Crystal record: Sc4SnC2Se (P-6m2)

The starting structure is a calculated one from the Open Quantum Materials Database.

Method
We optimised the atoms and lattice with plane-wave r2SCAN, keeping the symmetry. For comparison we relaxed it with PBEsol and the machine-learned potential MACE-MPA-0.

Computing times, on virtual CPUs of a shared AMD EPYC server
Method | k-points | One run
r2SCAN | 13×13×3 | 66 s on 1 CPU
PBEsol | 13×13×3 | 31 s on 1 CPU
r2SCAN+SOC | 13×13×3 | 2.1 min on 1 CPU
HISS | 11×11×3 | 54 s on 6 CPUs
HSE06 | 11×11×3 | 55 s on 6 CPUs
MACE-MPA-0 | n/a | under 1 s on 1 CPU
One run is the wall time to compute the 8-atom cell from scratch, at fixed geometry with those k-points, plus any analysis of its bands, orbitals and charges, which differs between methods.

The formation energy's elemental references include diamond-cubic C. The resistivity is only the part that phonons cause in a perfect, ordered crystal, by the Boltzmann equation with harmonic phonons and no thermal expansion. In tests, half of 74 compounds measured 1.1 to 2 times r2SCAN's value, or 1.2 to 2.1 times PBEsol's, in part from their defects. A quarter measured more, carbides often several times as much, and a few about a third less than was computed. The mean over directions is the inverse of the mean conductivity, and is near a polycrystal's value. The density of states is a broadened average over interpolated bands, and can be 20% or more from the value at the Fermi level itself.

Structure
Hexagonal, P-6m2 (No. 187), with a = 3.444 Å, c = 13.542 Å
C 2h (1/3, 2/3, 0.2704)
Sc 2i (2/3, 1/3, 0.3614), 2g (0, 0, 0.1831)
Se 1b (0, 0, 1/2)
Sn 1e (2/3, 1/3, 0)

Properties
Property | r2SCAN | PBEsol | MACE-MPA-0
Formation energy (eV/atom) | −1.124 | −0.990 | −0.958
Volume per atom (Å³) | 17.39 | 16.90 | 17.39
Resistivity from phonons at 300 K (mean over directions), in μΩ cm | 50.2 | 33.0 | n/a
Bulk modulus (GPa) | n/a | 108 | 93
Density of states at E_F (states/eV per atom) | 0.21 | 0.26 | n/a
Shear modulus (GPa) | n/a | 74 | 67

It has no band gap in r2SCAN, and the states at the Fermi level are mainly Sc d. It has none in HISS or HSE06 either.

Stability
At 0 K, r2SCAN finds no imaginary vibration in a supercell of 256 atoms.